Tetragonal HfNbO4 from first principles

This crystal was built from HfZrO4 (I41/amd; itself made from ZrO2 by substitution) by replacing Zr by Nb.

The geometry is from PBE (Quantum ESPRESSO, 45 Ry cutoff) under symmetry constraints. Values from the machine-learned potential SevenNet-0 follow a separate relaxation.

Computing times, on virtual CPUs of a shared server
Method | k-points | One run
PBE (Quantum ESPRESSO) | 9×9×9 | 4.6 min on 8 CPUs
r2SCAN (VASP) | 9×9×9 | not given
SevenNet-0 | n/a | under 1 s on 1 CPU
One run is the wall time to compute the 12-atom cell from scratch, at fixed geometry with those k-points, plus any analysis of its bands, orbitals and charges, which differs between methods.

The crystal is tetragonal (I41/amd). Its primitive cell in POSCAR format:
HfNbO4
1.0
-2.5183 2.5183 5.0583
2.5183 -2.5183 5.0583
2.5183 2.5183 -5.0583
O Nb Hf
8 2 2
Direct
0.375 0.378 0.503
0.128 0.125 0.503
0.128 0.625 0.003
0.875 0.378 0.003
0.875 0.872 0.497
0.622 0.625 0.497
0.622 0.125 0.997
0.375 0.872 0.997
0.5 0.5 0
0.25 0.75 0.5
0 0 0
0.75 0.25 0.5

Formation energy (eV/atom): PBE gives −2.843, SevenNet-0 gives −2.875
Volume per atom (Å³): PBE gives 10.69, SevenNet-0 gives 10.81
Bulk modulus (GPa): SevenNet-0 gives 219

It has no band gap in PBE, and the states at the Fermi level are mainly Nb d.

At 0 K, SevenNet-0 finds it unstable, with imaginary vibration at the zone centre (down to 160i cm⁻¹).